Relaxed structures from a DFT study of Nb on Zr's site in ZrO2 (P42/nmc)

They can include metastable forms and reference structures, such as a clean host or a free molecule. Learned potentials proposed many of the starting structures, and made any amorphous part.

A periodic cell (NbO40Zr19, charge +1), relaxed in r2SCAN:
60
Lattice="3.6008 7.2017 -5.2272 3.6008 7.2017 5.2272 7.2017 -3.6008 -5.2272" pbc="T T T"
O 9.932 2.775 -8.105
O 8.082 4.47 -7.581
Zr 6.298 4.488 -6.569
Zr 9.896 4.49 -6.507
O 6.305 2.735 -5.481
O 9.907 2.665 -5.481
O 6.291 6.266 -5.525
O 9.903 6.315 -5.47
O 13.478 9.923 -5.492
O 8.044 0.903 -4.98
O 4.401 4.469 -4.992
O 8.164 4.495 -4.979
O 11.78 8.074 -4.967
O 8.067 8.104 -4.916
Zr 8.108 -0.88 -3.936
Zr 4.524 2.692 -3.91
Zr 8.101 2.698 -3.922
Zr 4.503 6.252 -3.948
Zr 8.097 6.279 -3.936
Zr 11.657 6.299 -3.896
Zr 8.099 9.946 -3.948
Zr 11.705 9.901 -3.922
O 6.333 -1.004 -2.854
O 9.899 2.637 -2.866
O 2.699 2.662 -2.93
O 6.307 2.756 -2.865
O 6.301 6.23 -2.916
O 9.873 6.403 -2.855
O 9.877 9.823 -2.879
O 6.304 9.972 -2.917
O 8.068 0.897 -2.364
O 4.489 4.498 -2.376
O 8.139 4.499 -2.365
O 11.727 8.129 -2.355
O 8.12 11.703 -2.376
O 4.536 0.882 -2.319
O 4.626 8.1 -2.253
O 7.982 8.105 -2.254
Zr 2.703 0.9 -1.308
Zr 6.315 0.895 -1.276
Zr 2.709 4.512 -1.341
Zr 6.316 4.494 -1.338
Zr 9.893 4.505 -1.276
Nb 6.306 8.101 -1.308
Zr 9.912 8.112 -1.28
Zr 6.292 11.707 -1.34
O 6.309 6.421 -0.362
O 6.304 9.779 -0.363
O 2.719 2.733 -0.299
O 6.335 2.679 -0.263
O 9.911 6.284 -0.243
O 4.602 4.53 0.235
O 0.941 0.894 0.313
O 8.027 4.527 0.261
O 4.435 8.102 0.3
O 8.175 8.098 0.299
Zr 4.481 6.305 1.317
Zr 8.147 6.301 1.332
O 6.306 6.337 2.299
O 4.47 8.117 2.91

A periodic cell (NbO40Zr19, charge -1, atomic moments summing to 1.7 μB), relaxed in r2SCAN:
60
Lattice="3.6008 7.2017 -5.2272 3.6008 7.2017 5.2272 7.2017 -3.6008 -5.2272" pbc="T T T"
O 9.899 2.692 -8.119
O 8.108 4.501 -7.569
Zr 9.937 4.507 -6.554
Zr 6.32 4.503 -6.527
O 6.319 2.704 -5.514
O 9.89 2.695 -5.514
O 6.308 6.305 -5.484
O 9.896 6.316 -5.524
O 13.506 9.898 -5.503
O 8.094 8.105 -4.982
O 11.699 8.104 -4.952
O 8.1 0.893 -4.946
O 4.51 4.506 -4.937
O 8.106 4.505 -4.946
Zr 8.109 -0.917 -3.913
Zr 4.488 2.694 -3.934
Zr 8.104 2.699 -3.922
Zr 4.512 6.316 -3.902
Zr 8.098 6.313 -3.911
Zr 11.721 6.289 -3.943
Zr 8.095 9.884 -3.901
Zr 11.704 9.9 -3.923
O 6.297 -0.894 -2.907
O 2.698 2.689 -2.862
O 6.297 2.703 -2.899
O 9.91 2.696 -2.9
O 6.305 6.237 -2.866
O 9.91 6.29 -2.908
O 9.909 9.907 -2.892
O 6.301 9.962 -2.866
O 4.499 0.903 -2.361
O 4.484 8.098 -2.409
O 8.123 8.102 -2.409
O 8.1 0.916 -2.331
O 4.488 4.49 -2.32
O 8.109 4.484 -2.331
O 11.702 8.1 -2.342
O 8.12 11.711 -2.32
Zr 2.703 0.899 -1.309
Zr 6.303 0.915 -1.317
Zr 2.687 4.498 -1.301
Zr 6.298 4.531 -1.29
Zr 9.907 4.483 -1.317
Nb 6.303 8.1 -1.308
Zr 9.872 8.095 -1.327
Zr 6.311 11.67 -1.29
O 2.699 2.695 -0.256
O 6.304 2.702 -0.276
O 9.914 6.285 -0.298
O 6.305 6.281 -0.209
O 6.304 9.92 -0.209
O 0.91 0.894 0.245
O 4.442 8.098 0.248
O 8.165 8.102 0.248
O 4.495 4.493 0.29
O 8.11 4.494 0.275
Zr 4.518 6.304 1.294
Zr 8.088 6.309 1.283
O 6.308 6.309 2.364
O 4.508 8.097 2.866

A periodic cell (NbO40Zr19, atomic moments summing to 0.9 μB), relaxed in r2SCAN:
60
Lattice="3.6008 7.2017 -5.2272 3.6008 7.2017 5.2272 7.2017 -3.6008 -5.2272" pbc="T T T"
O 9.907 2.73 -8.117
O 8.102 4.497 -7.571
Zr 6.313 4.501 -6.545
Zr 9.924 4.498 -6.526
O 6.308 2.722 -5.498
O 9.905 2.687 -5.499
O 6.307 6.292 -5.502
O 9.896 6.326 -5.505
O 13.491 9.925 -5.495
O 8.076 0.906 -4.961
O 4.466 4.507 -4.958
O 8.134 4.504 -4.96
O 11.768 8.083 -4.959
O 8.075 8.107 -4.949
Zr 8.115 -0.883 -3.941
Zr 4.499 2.698 -3.934
Zr 8.105 2.704 -3.908
Zr 4.514 6.303 -3.91
Zr 8.093 6.289 -3.937
Zr 11.678 6.305 -3.907
Zr 8.094 9.902 -3.91
Zr 11.705 9.904 -3.926
O 6.331 -0.956 -2.883
O 2.697 2.682 -2.901
O 6.299 2.73 -2.887
O 9.913 2.674 -2.884
O 6.326 6.239 -2.881
O 9.878 6.365 -2.883
O 9.905 9.877 -2.889
O 6.283 9.965 -2.883
O 4.521 0.896 -2.345
O 8.088 0.922 -2.344
O 4.488 4.5 -2.345
O 8.125 4.487 -2.344
O 4.564 8.026 -2.315
O 11.711 8.112 -2.344
O 8.047 8.188 -2.318
O 8.124 11.71 -2.345
Zr 2.706 0.905 -1.31
Zr 6.309 0.914 -1.307
Zr 2.698 4.509 -1.318
Zr 6.298 4.515 -1.313
Zr 9.903 4.496 -1.304
Nb 6.306 8.108 -1.309
Zr 9.889 8.113 -1.299
Zr 6.313 11.703 -1.316
O 2.702 2.718 -0.278
O 6.328 2.685 -0.268
O 9.92 6.286 -0.277
O 6.23 6.363 -0.299
O 6.383 9.849 -0.306
O 0.933 0.901 0.282
O 4.542 4.502 0.269
O 8.047 4.526 0.269
O 4.442 8.13 0.271
O 8.168 8.081 0.268
Zr 4.515 6.311 1.29
Zr 8.132 6.304 1.318
O 6.313 6.328 2.331
O 4.489 8.115 2.886

A periodic cell (NbO96Zr47, charge +1), relaxed in r2SCAN:
144
Lattice="0 -7.2017 10.4544 7.2017 -10.8025 0 7.2017 10.8025 0" pbc="T T T"
O 4.506 -6.315 0.273
O 8.104 -6.288 0.257
O 4.498 -2.714 0.26
O 8.093 -2.69 0.277
O 11.709 -2.69 0.276
O 0.909 0.9 0.313
O 4.49 0.903 0.312
O 8.088 0.899 0.273
O 11.713 0.899 0.273
O 4.496 4.519 0.254
O 8.094 4.488 0.272
O 8.102 8.084 0.257
Zr 8.109 -8.069 1.287
Zr 4.504 -4.517 1.303
Zr 8.095 -4.489 1.298
Zr 11.707 -4.488 1.3
Zr 0.906 -0.936 1.286
Zr 4.492 -0.929 1.29
Zr 8.089 -0.893 1.315
Zr 11.713 -0.893 1.315
Zr 4.492 2.739 1.283
Zr 8.091 2.689 1.317
Zr 11.71 2.689 1.316
Zr 8.098 6.285 1.304
O 9.903 -8.056 2.318
O 2.7 -4.499 2.348
O 6.301 -4.502 2.343
O 9.901 -4.506 2.339
O 2.698 -0.944 2.321
O 9.902 -0.894 2.336
O 9.9 2.695 2.342
O 6.301 6.301 2.343
O 6.327 -8.157 2.355
O 6.273 -0.845 2.358
O 13.53 -0.847 2.357
O 6.272 2.648 2.354
O 4.508 -6.32 2.882
O 8.088 -6.294 2.873
O 0.89 -2.711 2.874
O 4.513 -2.71 2.872
O 8.092 -2.683 2.881
O 11.713 -2.684 2.881
O 8.102 0.901 2.89
O 11.7 0.9 2.891
O 4.511 4.51 2.874
O 8.091 4.483 2.883
O 8.219 -9.902 2.977
O 4.382 0.9 2.976
Zr 2.699 -6.308 3.925
Zr 6.299 -6.3 3.92
Zr 9.899 -6.29 3.889
Zr 2.703 -2.713 3.89
Zr 6.301 -2.704 3.919
Zr 9.902 -2.695 3.919
Zr 13.504 -2.705 3.92
Nb 2.7 0.9 3.921
Zr 9.901 0.9 3.914
Zr 6.299 4.504 3.922
Zr 6.292 -9.904 3.95
Zr 6.308 0.903 3.95
O 9.902 -8.216 4.864
O 2.699 -4.506 4.941
O 9.901 -4.497 4.939
O 2.701 -0.786 4.867
O 6.295 -11.719 4.969
O 6.292 -8.088 4.967
O 6.3 -4.502 4.96
O 13.503 -4.502 4.961
O 6.308 -0.915 4.966
O 9.901 -0.895 4.961
O 6.307 2.717 4.968
O 9.901 2.693 4.962
O 4.522 -9.903 5.491
O 8.057 -9.9 5.52
O 4.49 -6.297 5.503
O 8.149 -6.324 5.487
O 11.652 -6.323 5.486
O 0.949 -2.679 5.482
O 4.452 -2.679 5.483
O 8.109 -2.707 5.496
O 11.694 -2.706 5.497
O 4.545 0.899 5.52
O 8.078 0.899 5.49
O 8.11 4.505 5.504
Zr 8.071 -11.698 6.549
Zr 4.49 -8.099 6.535
Zr 0.903 -4.49 6.53
Zr 4.495 -4.491 6.53
Zr 8.104 -4.511 6.528
Zr 11.699 -4.51 6.528
Zr 8.109 -0.907 6.531
Zr 11.695 -0.906 6.532
Zr 8.107 2.703 6.535
Zr 8.063 -8.106 6.556
Zr 11.731 -8.108 6.551
Zr 4.535 -0.896 6.553
O 9.903 -11.703 7.527
O 9.899 -8.105 7.527
O 6.29 -11.705 7.581
O 2.698 -8.099 7.568
O 6.285 -8.1 7.586
O 2.699 -4.488 7.559
O 6.3 -4.502 7.564
O 9.901 -4.516 7.564
O 13.501 -4.502 7.564
O 6.315 -0.903 7.584
O 9.901 -0.902 7.571
O 6.31 2.702 7.583
O 8.094 -13.497 8.101
O 4.495 -9.904 8.106
O 8.095 -9.902 8.122
O 0.902 -6.296 8.127
O 4.495 -6.295 8.127
O 8.093 -6.308 8.113
O 11.708 -6.309 8.112
O 4.507 -2.695 8.101
O 8.107 -2.71 8.109
O 11.697 -2.708 8.109
O 4.505 0.901 8.122
O 8.105 0.898 8.104
Zr 6.294 -13.506 9.144
Zr 2.7 -9.917 9.141
Zr 9.901 -9.89 9.143
Zr 9.901 -6.3 9.14
Zr 2.699 -2.69 9.128
Zr 6.308 -2.703 9.143
Zr 6.291 -9.904 9.154
Zr 2.699 -6.302 9.155
Zr 6.296 -6.3 9.157
Zr 13.505 -6.3 9.155
Zr 9.902 -2.714 9.151
Zr 6.309 0.899 9.152
O 6.312 -15.302 10.187
O 6.297 -11.706 10.189
O 9.901 -11.689 10.163
O 2.699 -8.11 10.173
O 6.284 -8.104 10.194
O 9.901 -8.095 10.17
O 13.518 -8.103 10.191
O 2.699 -4.49 10.165
O 6.288 -4.499 10.186
O 9.901 -4.512 10.185
O 6.305 -0.903 10.189
O 9.901 -0.916 10.185

A periodic cell (NbO96Zr47, charge -1, atomic moments summing to 1.7 μB), relaxed in r2SCAN:
144
Lattice="0 -7.2017 10.4544 7.2017 -10.8025 0 7.2017 10.8025 0" pbc="T T T"
O 0.899 0.9 0.244
O 4.502 0.901 0.244
O 4.5 -6.296 0.273
O 8.1 -6.307 0.28
O 4.501 -2.694 0.277
O 8.104 -2.704 0.269
O 11.7 -2.704 0.269
O 8.106 0.901 0.273
O 11.699 0.901 0.273
O 4.502 4.496 0.281
O 8.104 4.506 0.273
O 8.102 8.11 0.278
Zr 8.111 -8.122 1.32
Zr 4.498 -4.491 1.31
Zr 8.107 -4.509 1.312
Zr 11.699 -4.509 1.312
Zr 0.91 -0.88 1.321
Zr 4.492 -0.88 1.319
Zr 8.105 -0.901 1.307
Zr 11.701 -0.901 1.307
Zr 4.492 2.681 1.322
Zr 8.103 2.704 1.306
Zr 11.702 2.704 1.305
Zr 8.105 6.311 1.309
O 6.299 -8.083 2.333
O 2.701 -4.501 2.337
O 6.302 -4.5 2.336
O 9.903 -4.498 2.343
O 6.304 -0.918 2.332
O 9.903 -0.9 2.342
O 13.5 -0.917 2.333
O 6.305 2.719 2.334
O 9.903 2.701 2.338
O 6.302 6.303 2.337
O 9.901 -8.053 2.37
O 2.702 -0.947 2.368
O 8.077 -9.903 2.81
O 4.526 0.902 2.81
O 4.498 -6.295 2.886
O 8.102 -6.29 2.899
O 0.899 -2.709 2.898
O 4.502 -2.71 2.899
O 8.106 -2.705 2.887
O 11.699 -2.705 2.887
O 8.098 0.9 2.885
O 11.707 0.901 2.885
O 4.504 4.512 2.898
O 8.107 4.507 2.886
Zr 6.331 -9.9 3.903
Zr 2.701 -6.287 3.922
Zr 6.3 -6.299 3.919
Zr 9.904 -6.337 3.938
Zr 2.7 -2.663 3.937
Zr 6.304 -2.701 3.92
Zr 9.903 -2.714 3.925
Zr 13.501 -2.7 3.92
Nb 2.701 0.901 3.919
Zr 6.273 0.9 3.903
Zr 9.903 0.9 3.92
Zr 6.305 4.502 3.919
O 6.283 -11.702 4.941
O 6.284 -8.099 4.942
O 6.32 -0.902 4.942
O 9.904 -0.906 4.949
O 6.32 2.702 4.942
O 9.902 2.707 4.949
O 9.902 -8.082 5.032
O 2.701 -4.486 4.96
O 6.302 -4.501 4.956
O 9.903 -4.514 4.961
O 13.504 -4.5 4.955
O 2.701 -0.92 5.032
O 4.489 -9.901 5.505
O 8.05 -9.903 5.471
O 4.494 -6.295 5.498
O 8.084 -6.304 5.506
O 11.722 -6.303 5.506
O 0.882 -2.697 5.508
O 4.519 -2.697 5.507
O 8.109 -2.705 5.503
O 11.697 -2.705 5.503
O 4.554 0.902 5.471
O 8.115 0.901 5.505
O 8.109 4.507 5.498
Zr 8.12 -11.691 6.524
Zr 4.506 -8.102 6.528
Zr 8.121 -8.114 6.52
Zr 11.684 -8.113 6.522
Zr 0.9 -4.498 6.534
Zr 4.501 -4.497 6.534
Zr 8.102 -4.505 6.534
Zr 11.702 -4.504 6.535
Zr 4.483 -0.887 6.521
Zr 8.098 -0.897 6.53
Zr 11.707 -0.897 6.529
Zr 8.098 2.7 6.527
O 6.304 -11.701 7.561
O 9.903 -11.699 7.597
O 2.701 -8.101 7.57
O 6.305 -8.102 7.559
O 9.902 -8.104 7.597
O 2.701 -4.502 7.575
O 6.301 -4.5 7.568
O 9.902 -4.497 7.571
O 13.504 -4.5 7.568
O 6.298 -0.898 7.561
O 9.903 -0.9 7.566
O 6.299 2.7 7.559
O 8.106 -13.507 8.12
O 4.5 -9.901 8.118
O 8.106 -9.902 8.103
O 0.901 -6.301 8.103
O 4.501 -6.301 8.103
O 8.105 -6.297 8.114
O 11.7 -6.298 8.114
O 4.497 -2.704 8.119
O 8.1 -2.7 8.116
O 11.704 -2.7 8.117
O 4.498 0.901 8.102
O 8.103 0.902 8.118
Zr 6.305 -13.502 9.149
Zr 6.302 -9.9 9.142
Zr 2.701 -6.3 9.142
Zr 6.301 -6.302 9.14
Zr 13.504 -6.303 9.14
Zr 6.297 -2.699 9.149
Zr 9.902 -2.696 9.147
Zr 6.301 0.903 9.143
Zr 2.701 -9.896 9.153
Zr 9.903 -9.905 9.153
Zr 9.902 -6.304 9.152
Zr 2.701 -2.701 9.161
O 6.295 -15.306 10.178
O 6.303 -11.7 10.177
O 9.902 -11.706 10.193
O 2.701 -8.095 10.193
O 6.31 -8.1 10.176
O 9.903 -8.104 10.191
O 13.495 -8.101 10.176
O 2.701 -4.507 10.197
O 6.309 -4.503 10.179
O 9.903 -4.497 10.18
O 6.301 -0.897 10.177
O 9.903 -0.895 10.179

A periodic cell (NbO96Zr47, atomic moments summing to 0.9 μB), relaxed in r2SCAN:
144
Lattice="0 -7.2017 10.4544 7.2017 -10.8025 0 7.2017 10.8025 0" pbc="T T T"
O 4.503 -6.309 0.275
O 8.103 -6.298 0.264
O 4.5 -2.706 0.268
O 8.098 -2.696 0.273
O 11.705 -2.697 0.27
O 0.905 0.905 0.286
O 4.499 0.896 0.286
O 8.099 0.9 0.273
O 11.705 0.898 0.27
O 4.497 4.506 0.27
O 8.099 4.496 0.272
O 8.107 8.098 0.271
Zr 8.108 -8.086 1.294
Zr 4.502 -4.511 1.307
Zr 8.1 -4.496 1.305
Zr 11.704 -4.501 1.302
Zr 0.911 -0.898 1.315
Zr 4.496 -0.918 1.296
Zr 8.092 -0.894 1.311
Zr 11.705 -0.899 1.31
Zr 4.491 2.699 1.315
Zr 8.101 2.696 1.313
Zr 11.711 2.691 1.311
Zr 8.101 6.299 1.305
O 6.325 -8.135 2.348
O 9.88 -8.055 2.34
O 2.702 -4.502 2.342
O 6.302 -4.502 2.339
O 9.9 -4.504 2.338
O 2.724 -0.95 2.341
O 6.279 -0.868 2.349
O 9.899 -0.898 2.337
O 13.506 -0.895 2.341
O 6.299 2.694 2.343
O 9.906 2.698 2.34
O 6.301 6.301 2.341
O 8.149 -9.977 2.913
O 4.508 -6.313 2.883
O 8.09 -6.285 2.883
O 0.897 -2.707 2.882
O 4.513 -2.719 2.884
O 8.095 -2.69 2.882
O 11.701 -2.7 2.883
O 8.101 0.9 2.889
O 11.704 0.899 2.888
O 4.455 0.974 2.913
O 4.505 4.506 2.883
O 8.104 4.499 2.886
Zr 6.313 -9.904 3.93
Zr 2.703 -6.298 3.924
Zr 6.302 -6.3 3.922
Zr 9.904 -6.316 3.909
Zr 2.699 -2.685 3.909
Zr 6.302 -2.703 3.922
Zr 9.901 -2.704 3.921
Zr 13.502 -2.701 3.918
Nb 2.701 0.901 3.92
Zr 6.29 0.901 3.931
Zr 9.903 0.9 3.916
Zr 6.303 4.501 3.92
O 9.979 -8.151 4.928
O 2.702 -4.497 4.949
O 9.901 -4.506 4.947
O 2.626 -0.852 4.928
O 6.294 -11.708 4.955
O 6.283 -8.089 4.958
O 6.301 -4.502 4.962
O 13.504 -4.502 4.955
O 6.32 -0.914 4.958
O 9.9 -0.901 4.954
O 6.31 2.706 4.958
O 9.905 2.7 4.956
O 4.504 -9.903 5.5
O 8.049 -9.881 5.498
O 4.492 -6.294 5.503
O 8.132 -6.325 5.493
O 11.696 -6.306 5.497
O 0.908 -2.697 5.495
O 4.471 -2.678 5.492
O 8.11 -2.71 5.501
O 11.698 -2.704 5.497
O 4.555 0.879 5.497
O 8.099 0.901 5.501
O 8.107 4.504 5.5
Zr 8.105 -11.694 6.524
Zr 4.493 -8.1 6.531
Zr 8.084 -8.109 6.545
Zr 11.703 -8.112 6.526
Zr 0.902 -4.496 6.53
Zr 4.495 -4.492 6.532
Zr 8.106 -4.511 6.532
Zr 11.701 -4.507 6.529
Zr 4.52 -0.894 6.544
Zr 8.108 -0.905 6.529
Zr 11.703 -0.903 6.533
Zr 8.101 2.702 6.535
O 6.297 -11.701 7.569
O 9.908 -11.701 7.554
O 2.699 -8.1 7.571
O 6.298 -8.102 7.572
O 9.899 -8.104 7.553
O 2.701 -4.498 7.569
O 6.301 -4.503 7.564
O 9.903 -4.506 7.567
O 13.503 -4.501 7.565
O 6.305 -0.901 7.572
O 9.902 -0.903 7.569
O 6.307 2.7 7.572
O 8.102 -13.499 8.109
O 4.499 -9.902 8.112
O 8.101 -9.902 8.111
O 0.902 -6.298 8.118
O 4.498 -6.298 8.118
O 8.097 -6.303 8.114
O 11.704 -6.306 8.112
O 4.506 -2.7 8.111
O 8.103 -2.708 8.113
O 11.701 -2.704 8.111
O 4.504 0.901 8.112
O 8.104 0.898 8.112
Zr 6.301 -13.504 9.142
Zr 2.698 -9.907 9.146
Zr 6.299 -9.906 9.147
Zr 9.904 -9.898 9.145
Zr 9.903 -6.301 9.143
Zr 13.504 -6.301 9.149
Zr 2.704 -2.697 9.14
Zr 9.903 -2.706 9.149
Zr 2.7 -6.301 9.153
Zr 6.298 -6.301 9.152
Zr 6.304 -2.704 9.15
Zr 6.307 0.904 9.152
O 6.303 -15.302 10.181
O 6.3 -11.705 10.181
O 9.9 -11.699 10.175
O 2.704 -8.105 10.185
O 6.3 -8.105 10.183
O 9.901 -8.1 10.176
O 13.51 -8.101 10.185
O 2.7 -4.498 10.182
O 6.297 -4.502 10.185
O 9.904 -4.506 10.183
O 6.303 -0.901 10.183
O 9.904 -0.906 10.183

A periodic cell (NbO40Zr19, charge +1), relaxed in HSE06:
60
Lattice="3.6008 7.2017 -5.2272 3.6008 7.2017 5.2272 7.2017 -3.6008 -5.2272" pbc="T T T"
O 9.932 2.776 -8.119
O 8.086 4.468 -7.566
Zr 6.299 4.489 -6.568
Zr 9.9 4.49 -6.506
O 6.303 2.732 -5.495
O 9.908 2.666 -5.496
O 6.29 6.267 -5.539
O 9.904 6.316 -5.481
O 13.476 9.92 -5.504
O 8.042 0.903 -4.965
O 4.401 4.467 -4.98
O 8.168 4.495 -4.968
O 11.782 8.071 -4.954
O 8.065 8.105 -4.904
Zr 4.505 6.255 -3.952
Zr 8.103 9.948 -3.95
Zr 8.108 -0.883 -3.937
Zr 4.521 2.692 -3.907
Zr 8.104 2.701 -3.921
Zr 8.095 6.277 -3.938
Zr 11.66 6.298 -3.89
Zr 11.704 9.9 -3.922
O 6.332 -1.005 -2.865
O 9.9 2.635 -2.88
O 2.699 2.66 -2.941
O 6.307 2.759 -2.88
O 6.301 6.231 -2.932
O 9.87 6.405 -2.865
O 9.877 9.823 -2.891
O 6.305 9.973 -2.934
O 8.072 0.896 -2.35
O 4.491 4.499 -2.364
O 8.119 11.702 -2.364
O 4.536 0.881 -2.305
O 8.138 4.5 -2.35
O 11.725 8.13 -2.339
O 4.637 8.1 -2.237
O 7.968 8.104 -2.238
Zr 2.7 0.898 -1.311
Zr 6.316 0.896 -1.278
Zr 2.709 4.511 -1.342
Zr 6.317 4.496 -1.339
Zr 9.892 4.503 -1.276
Nb 6.301 8.099 -1.308
Zr 9.911 8.11 -1.28
Zr 6.294 11.708 -1.34
O 6.307 6.433 -0.379
O 6.304 9.766 -0.382
O 2.721 2.732 -0.311
O 6.334 2.681 -0.28
O 9.908 6.285 -0.255
O 4.605 4.532 0.245
O 0.942 0.894 0.324
O 8.027 4.527 0.275
O 4.434 8.103 0.317
O 8.175 8.099 0.315
Zr 4.482 6.307 1.321
Zr 8.145 6.302 1.334
O 6.307 6.338 2.286
O 4.468 8.116 2.923

A periodic cell (NbO40Zr19, net moment 1 μB), relaxed in HSE06:
60
Lattice="3.6008 7.2017 -5.2272 3.6008 7.2017 5.2272 7.2017 -3.6008 -5.2272" pbc="T T T"
O 9.905 2.728 -8.129
O 8.104 4.498 -7.556
Zr 6.311 4.503 -6.547
Zr 9.925 4.5 -6.527
O 6.307 2.722 -5.513
O 9.907 2.686 -5.513
O 6.308 6.294 -5.517
O 9.896 6.325 -5.514
O 13.489 9.921 -5.51
O 8.077 0.907 -4.948
O 4.469 4.508 -4.946
O 8.135 4.501 -4.947
O 8.074 8.112 -4.935
O 11.765 8.083 -4.945
Zr 8.116 -0.886 -3.941
Zr 4.493 2.698 -3.94
Zr 8.106 2.704 -3.906
Zr 4.515 6.304 -3.908
Zr 8.092 6.292 -3.942
Zr 11.682 6.305 -3.905
Zr 8.094 9.906 -3.904
Zr 11.707 9.905 -3.928
O 6.331 -0.953 -2.895
O 2.699 2.679 -2.912
O 6.296 2.731 -2.901
O 9.914 2.673 -2.901
O 6.328 6.236 -2.899
O 9.877 6.364 -2.895
O 9.908 9.881 -2.902
O 6.281 9.971 -2.901
O 4.522 0.895 -2.328
O 8.088 0.923 -2.331
O 4.491 4.499 -2.333
O 8.125 4.485 -2.331
O 4.559 8.024 -2.304
O 11.708 8.111 -2.329
O 8.051 8.186 -2.307
O 8.122 11.709 -2.333
Zr 2.703 0.902 -1.312
Zr 6.31 0.915 -1.303
Zr 2.699 4.508 -1.322
Zr 6.301 4.517 -1.313
Zr 9.903 4.492 -1.303
Nb 6.305 8.109 -1.307
Zr 9.886 8.112 -1.3
Zr 6.312 11.699 -1.314
O 2.702 2.715 -0.292
O 6.326 2.689 -0.283
O 9.92 6.286 -0.287
O 6.227 6.359 -0.312
O 6.385 9.852 -0.316
O 0.934 0.899 0.295
O 4.541 4.501 0.28
O 8.05 4.527 0.282
O 4.436 8.13 0.288
O 8.174 8.08 0.285
Zr 4.518 6.31 1.29
Zr 8.128 6.306 1.321
O 6.312 6.329 2.317
O 4.488 8.117 2.899

A periodic cell (NbO40Zr19, charge -1, net moment 2 μB), relaxed in HSE06:
60
Lattice="3.6008 7.2017 -5.2272 3.6008 7.2017 5.2272 7.2017 -3.6008 -5.2272" pbc="T T T"
O 9.899 2.678 -8.135
O 8.114 4.504 -7.552
Zr 9.937 4.505 -6.554
Zr 6.322 4.505 -6.521
O 6.319 2.7 -5.531
O 9.89 2.698 -5.531
O 6.311 6.309 -5.49
O 9.896 6.313 -5.543
O 13.51 9.891 -5.52
O 8.095 8.107 -4.979
O 8.112 0.891 -4.927
O 4.523 4.505 -4.92
O 8.095 4.507 -4.927
O 11.684 8.105 -4.937
Zr 8.108 -0.922 -3.916
Zr 4.483 2.695 -3.929
Zr 8.104 2.699 -3.922
Zr 4.512 6.319 -3.904
Zr 8.1 6.32 -3.915
Zr 11.723 6.291 -3.94
Zr 8.095 9.882 -3.904
Zr 11.705 9.901 -3.923
O 6.298 -0.882 -2.925
O 2.696 2.69 -2.866
O 6.296 2.691 -2.918
O 9.912 2.708 -2.918
O 6.305 6.247 -2.866
O 9.909 6.279 -2.925
O 9.909 9.921 -2.908
O 6.302 9.953 -2.866
O 4.495 0.906 -2.355
O 4.474 8.099 -2.419
O 8.134 8.101 -2.419
O 8.104 0.915 -2.313
O 4.49 4.491 -2.301
O 8.105 4.484 -2.314
O 11.695 8.096 -2.325
O 8.117 11.71 -2.302
Zr 2.703 0.899 -1.309
Zr 6.298 0.916 -1.325
Zr 2.685 4.494 -1.294
Zr 6.298 4.532 -1.292
Zr 9.91 4.481 -1.325
Nb 6.304 8.1 -1.309
Zr 9.872 8.094 -1.326
Zr 6.31 11.668 -1.291
O 2.695 2.69 -0.263
O 6.3 2.708 -0.292
O 9.913 6.287 -0.316
O 6.305 6.27 -0.199
O 6.304 9.93 -0.198
O 0.91 0.892 0.248
O 4.45 8.099 0.248
O 8.157 8.102 0.249
O 4.483 4.494 0.308
O 8.124 4.495 0.29
Zr 4.524 6.304 1.298
Zr 8.085 6.308 1.287
O 6.31 6.309 2.361
O 4.513 8.093 2.872

A periodic cell (NbO40Zr19, charge +1), relaxed in DD-RSH-CAM:
60
Lattice="3.6008 7.2017 -5.2272 3.6008 7.2017 5.2272 7.2017 -3.6008 -5.2272" pbc="T T T"
O 9.933 2.776 -8.132
O 8.085 4.47 -7.555
Zr 6.299 4.485 -6.568
Zr 9.898 4.491 -6.504
O 6.289 6.265 -5.552
O 6.304 2.731 -5.509
O 9.907 2.668 -5.51
O 9.901 6.315 -5.493
O 13.477 9.919 -5.518
O 8.04 0.904 -4.954
O 4.397 4.465 -4.971
O 8.169 4.494 -4.953
O 8.064 8.106 -4.891
O 11.783 8.073 -4.941
Zr 4.506 6.251 -3.952
Zr 8.099 9.948 -3.952
Zr 8.112 -0.88 -3.937
Zr 4.525 2.689 -3.908
Zr 8.103 2.698 -3.923
Zr 8.095 6.279 -3.938
Zr 11.655 6.298 -3.893
Zr 11.704 9.901 -3.922
O 2.697 2.659 -2.953
O 6.337 -1.009 -2.875
O 9.898 2.634 -2.891
O 6.309 2.761 -2.891
O 6.301 6.222 -2.948
O 9.869 6.407 -2.874
O 9.875 9.822 -2.904
O 6.306 9.982 -2.949
O 4.488 4.495 -2.353
O 8.12 11.705 -2.353
O 4.536 0.881 -2.293
O 8.071 0.898 -2.335
O 8.136 4.499 -2.336
O 11.724 8.129 -2.327
O 4.644 8.1 -2.224
O 7.964 8.103 -2.224
Zr 2.704 0.899 -1.307
Zr 6.316 0.894 -1.276
Zr 2.708 4.513 -1.34
Zr 6.312 4.494 -1.341
Zr 9.891 4.504 -1.276
Nb 6.304 8.101 -1.309
Zr 9.911 8.11 -1.276
Zr 6.294 11.707 -1.343
O 6.307 6.439 -0.392
O 6.304 9.761 -0.393
O 2.72 2.733 -0.326
O 6.334 2.681 -0.29
O 9.912 6.284 -0.265
O 0.943 0.893 0.336
O 4.609 4.533 0.256
O 8.026 4.528 0.286
O 4.426 8.103 0.332
O 8.183 8.097 0.331
Zr 4.479 6.308 1.318
Zr 8.151 6.304 1.335
O 6.307 6.34 2.274
O 4.47 8.117 2.935
